Crystal record: LiTl2GaF6 (P-3m1)

The starting structure is a calculated one from the Alexandria database (agm004927654).

The DFT code relaxed the cell in HSE06, with the DFT code's soft PAW datasets, plane waves to 420 eV, Gaussian smearing of 0.02 eV. That geometry also served for r2SCAN+SOC. A copy was also relaxed with r2SCAN and the machine-learned potential SevenNet-l3i5.

Computing times, on virtual CPUs of a shared Intel Xeon server
Method | k-points | One run
HSE06 | 5×5×5 | 81 s on 2 CPUs
r2SCAN | 5×5×5 | 40 s on 1 CPU
r2SCAN+SOC | 5×5×5 | 80 s on 1 CPU
HSEsol | 3×3×3 | 47 s on 1 CPU
SevenNet-l3i5 | n/a | under 1 s on 1 CPU
One run is the wall time to compute the 10-atom cell from scratch, at fixed geometry with those k-points, plus any analysis of its bands, orbitals and charges, which differs between methods. Semilocal runs correct the energies, forces and stresses of HSEsol for a coarse k-mesh, and a single run's time leaves them out.

The crystal is trigonal, P-3m1 (No. 164), with a = 6.036 Å, c = 5.084 Å. Its sites are Li 1a (0, 0, 0); F 6i (0.2859, 0.1429, 0.270); Ga 1b (0, 0, 1/2); Tl 2d (1/3, 2/3, 0.239).

At 0 K, PBEsol in a DFT program finds almost no stiffness against one strain.

Property | HSE06 | r2SCAN | r2SCAN+SOC | SevenNet-l3i5
Band gap (eV) | 6.20 | 5.32 | 5.13 | n/a
Formation energy (eV/atom) | −2.473 | −2.587 | n/a | −2.420
Volume per atom (Å³) | 16.04 | 15.09 | n/a | 16.15
Harmonic-mean electron mass (m_e) | n/a | 0.561 | 0.667 | n/a
Highest TO phonon at Γ (cm⁻¹) | n/a | n/a | n/a | 530

In HSE06 the gap is direct.